Computed properties of In5AlP4As2 (Cm)

The starting structure is that of InP (F-43m), with 1/3 of the P replaced by As and 1/6 of the In replaced by Al in one ordered arrangement.

We optimised the atoms and lattice with plane-wave PBEsol in VASP, keeping the symmetry. We then ran the hybrid HSE06@PBE (GPAW) on the result. For comparison we relaxed it with the machine-learned potential PET-MAD-S 1.6.

Computing times, on virtual CPUs of a shared server
Method | k-points | One run
PBEsol (VASP) | 6×4×6 | not given
HSE06@PBE (GPAW) | 4×2×4 | 9.6 min on 8 CPUs
PET-MAD-S 1.6 | n/a | under 1 s on 1 CPU
One run is the wall time to compute the 12-atom cell from scratch, at fixed geometry with those k-points, plus any analysis of its bands, orbitals and charges, which differs between methods.

The formation energy's elemental references include orthorhombic P.

Monoclinic, Cm (No. 8), with a = 21.621 Å, b = 4.155 Å, c = 7.191 Å, β = 109.4°
Al 2a (0.6629, 0, 0.995)
P 2a (0.1297, 0, 0.118), 2a (0.6272, 0, 0.640), 2a (0.2911, 0, 0.626), 2a (0.4599, 0, 0.126)
As 2a (0.7839, 0, 0.114), 2a (0.9574, 0, 0.625)
In 2a (0.0040, 0, 0.008), 2a (0.5027, 0, 0.498), 2a (0.8296, 0, 0.498), 2a (0.1670, 0, 0.503), 2a (0.3345, 0, 0.999)

Property | Method and value
Band gap (eV) | PBEsol gives 0.46, HSE06@PBE gives 1.21
Formation energy (eV/atom) | PBEsol gives −0.237, PET-MAD-S 1.6 gives −0.411
Volume per atom (Å³) | PBEsol gives 25.39, PET-MAD-S 1.6 gives 25.66
Bulk modulus (GPa) | PET-MAD-S 1.6 gives 64
Harmonic-mean electron mass (m_e) | PBEsol gives 0.045
Harmonic-mean hole mass (m_e) | PBEsol gives 0.10

In PBEsol the gap is direct; the valence edge is mainly As p and P p; the conduction edge is mainly In s and P s. The tight-binding model GFN1-xTB has no result, as it failed a test of convergence.

At 0 K, PET-MAD-S 1.6 finds no imaginary vibration in a supercell of 24 atoms.